Computed properties of BaSrPt2AsP (P3m1)

BaSrPt2AsP was derived from BaSrPt2As2 (P-3m1; itself made from SrPtAs by substitution) by making a 1 + 1 superlattice of As and P (0001) planes.

How was it computed?
VASP relaxed the cell in PBEsol, with PBE PAW potentials (P, As, Sr_sv, Ba_sv, Pt), a 450 eV cutoff, Gaussian smearing of 0.1 eV. A copy was also relaxed with the machine-learned potential PET-OMat-S.

Computing times, on virtual CPUs of a shared server
Method | k-points | One run
PBEsol (VASP) | 10×10×4 | 3.7 min on 1 CPU
SCAN (VASP) | 10×10×4 | 3.5 min on 6 CPUs
PET-OMat-S | n/a | under 1 s on 1 CPU
One run is the wall time to compute the 6-atom cell from scratch, at fixed geometry with those k-points, plus any analysis of its bands, orbitals and charges, which differs between methods.

The density of states is a broadened average over interpolated bands, and can be 20% or more from the value at the Fermi level itself. The formation energy's elemental references include orthorhombic P.

Where are the atoms?
The crystal is trigonal (P3m1). Its primitive cell in extended XYZ format, in Å:
6
Lattice="4.1901 0 0 -2.095 3.6287 0 0 0 9.2734" pbc="T T T"
P 2.095 1.21 6.875
As 0 2.419 2.391
Sr 0 0 4.695
Ba 0 0 9.212
Pt 2.095 1.21 2.441
Pt 0 2.419 6.843

What does the calculation predict?
Method | Formation energy (eV/atom) | Volume per atom (Å³) | Bulk modulus (GPa) | Density of states within 0.4 eV of E_F (states/eV per atom)
PBEsol | −1.011 | 23.50 | n/a | 0.52
PET-OMat-S | −1.013 | 24.50 | 74 | n/a

It has no band gap in PBEsol.

What is known of its stability?
At 0 K, PET-OMat-S finds no imaginary vibration in a supercell of 24 atoms.